Relaxed structures: LuScTi2O7

The amount of V in LuScTi2O7 was varied, by putting it in place of one Ti atom in cells of 33 and 22 atoms. In each cell the atoms and the lattice relaxed.

LuScTi2O7 (C2), relaxed in TPSS (VASP):
{"group": "C2", "cell": {"a": 6.479, "b": 9.056, "c": 5.207, "beta": 99.97}, "sites": [["Lu", "2a", 0, 0.3086, 0], ["O", "2b", 0, 0.0148, 0.5], ["O", "4c", 0.0683, 0.4994, 0.271], ["O", "4c", 0.22, 0.8276, 0.2071], ["O", "4c", 0.2407, 0.1684, 0.199], ["Sc", "2a", 0, 0.6862, 0], ["Ti", "4c", 0.2457, 0.4998, 0.6022]]}

V substituting for Ti in LuScTi2O7 (C2), 16.7% V, spin-polarized, relaxed in PBEsol (VASP):
33
Lattice="5.4587 0.0056 5.1438 4.1881 -4.5335 -5.0516 4.1879 4.5222 -5.0416" pbc="T T T"
V 9.655 -0.04 -8.099
O 7.941 0.095 -7.545
Ti 6.221 -0.01 -7.05
O 10.426 0.004 -6.396
O 6.19 -1.577 -6.07
O 6.061 1.499 -6.018
Sc 7.402 -2.846 -5.02
Lu 4.191 -1.736 -5.034
Lu 7.418 2.8 -5.019
O 5.541 -3.018 -3.966
O 8.764 1.514 -3.982
O 5.367 2.995 -3.963
O 8.608 -1.559 -3.948
O 4.368 -0.001 -3.664
O 10.81 -0.009 -3.597
Ti 8.657 -0.007 -2.978
O 6.919 0.139 -2.48
Ti 5.193 0.004 -1.97
O 3.017 -0.002 -1.355
O 9.454 -0.005 -1.276
O 5.223 -1.54 -0.989
O 5.071 1.515 -0.957
O 8.437 2.973 -0.971
O 8.297 -3.026 -0.911
Sc 6.43 -2.846 0.062
Sc 9.631 1.66 0.075
Lu 6.424 2.818 0.059
O 7.633 -1.55 1.13
O 7.779 1.514 1.072
O 3.37 -0.008 1.409
Ti 7.658 0.004 2.093
O 5.923 0.144 2.58
Ti 4.196 0.004 3.11

V substituting for Ti in LuScTi2O7 (C2), 25% V, spin-polarized, relaxed in PBEsol (VASP):
22
Lattice="6.4273 -0.0026 0.0646 -2.2399 -4.5402 -5.1133 -2.2436 4.5188 -5.0927" pbc="T T T"
O -1.1 -0.029 -8.789
V -3.212 -0.056 -8.202
O 1.495 0.087 -7.606
Ti -0.225 -0.014 -7.102
O -2.451 0.001 -6.504
O 2.831 -3.029 -6.063
O -0.246 -1.58 -6.124
O -0.369 1.493 -6.064
O 2.973 2.972 -6.095
Sc 0.967 -2.855 -5.069
Lu -2.239 -1.739 -5.105
Sc -2.259 1.653 -5.137
Lu 0.981 2.802 -5.061
O -0.893 -3.034 -4.04
O 2.173 -1.566 -4.005
O 2.332 1.512 -4.048
O -1.064 2.997 -4.022
O 4.366 -0.01 -3.67
Ti 2.21 -0.009 -3.046
O 0.48 0.144 -2.545
Ti 5.179 0.004 -1.97
O 3.026 -0.004 -1.353

V substituting for Ti in LuScTi2O7 (C2), 25% V, spin-polarized, relaxed in TPSS (VASP):
22
Lattice="6.451 -0.0033 0.0788 -2.2586 -4.5506 -5.1404 -2.2634 4.5291 -5.1191" pbc="T T T"
O -1.138 -0.033 -8.833
V -3.225 -0.053 -8.254
O 1.477 0.089 -7.645
Ti -0.245 -0.016 -7.135
O -2.463 -0.006 -6.531
O -0.262 -1.589 -6.155
O 2.832 -3.028 -6.081
O -0.383 1.509 -6.1
O 2.963 2.971 -6.117
Sc -2.279 1.655 -5.167
Sc 0.961 -2.862 -5.087
Lu -2.259 -1.744 -5.132
Lu 0.971 2.8 -5.082
O 2.327 1.525 -4.056
O -0.904 -3.017 -4.049
O 2.18 -1.579 -4.01
O -1.073 2.983 -4.033
O 4.365 -0.01 -3.679
Ti 2.219 -0.009 -3.052
O 0.475 0.143 -2.554
Ti 5.186 0.004 -1.967
O 3.04 -0.003 -1.345
